YIrPtSi2 (P4/nmm)

The starting structure is a calculated one from the Open Quantum Materials Database.

How was it computed?
Our DFT code relaxed the cell in r2SCAN, with our DFT code's soft PAW datasets, plane waves to 500 eV, Gaussian smearing of 0.1 eV. A copy was also relaxed with PBEsol (our DFT code) and the machine-learned potential PET-MAD-S 1.6.

Computing times, on virtual CPUs of a shared AMD EPYC server
Method | k-points | One run
r2SCAN (our DFT code) | 7×7×3 | 33 s on 1 CPU
r2SCAN (VASP) | 7×7×3 | not given
PBEsol (our DFT code) | 7×7×3 | 22 s on 1 CPU
r2SCAN+D3(BJ)-ATM (our DFT code) | 7×7×3 | 42 s on 1 CPU
OFR2 (VASP) | 7×7×3 | not given
HSE06 (our DFT code) | 7×7×3 | 84 s on 4 CPUs
HSE12 (our DFT code) | 7×7×3 | 74 s on 4 CPUs
PET-MAD-S 1.6 | n/a | under 1 s on 1 CPU
One run is the wall time to compute the 10-atom cell from scratch, at fixed geometry with those k-points, plus any analysis of its bands, orbitals and charges, which differs between methods.

The density of states is a broadened average over interpolated bands, and can be 20% or more from the value at the Fermi level itself.

What does the calculation predict?
Property | r2SCAN | PBEsol | PET-MAD-S 1.6
Formation energy (eV/atom) | −1.204 | −1.161 | −1.192
Volume per atom (Å³) | 16.77 | 16.54 | 16.79
Bulk modulus (GPa) | n/a | 186 | 152
Density of states at E_F (states/eV per atom) | 0.29 | 0.33 | n/a
Shear modulus (GPa) | n/a | 80 | 61

It has no band gap in r2SCAN. It has none in HSE06 or HSE12 either.

What is known of its stability?
At 0 K, PBEsol finds no imaginary vibration at the zone centre.

Where are the atoms?
The crystal is tetragonal (P4/nmm). Its primitive cell in JSON:
{"lattice_angstrom": [[4.1076, 0.0, 0.0], [0.0, 4.1076, 0.0], [0.0, 0.0, 9.9397]], "species": ["Si", "Si", "Si", "Si", "Y", "Y", "Ir", "Ir", "Pt", "Pt"], "fractional": [[0.0, 0.0, 0.5], [0.5, 0.5, 0.5], [0.5, 0.0, 0.8721], [0.0, 0.5, 0.1279], [0.5, 0.0, 0.2514], [0.0, 0.5, 0.7486], [0.0, 0.0, 0.0], [0.5, 0.5, 0.0], [0.5, 0.0, 0.6297], [0.0, 0.5, 0.3703]]}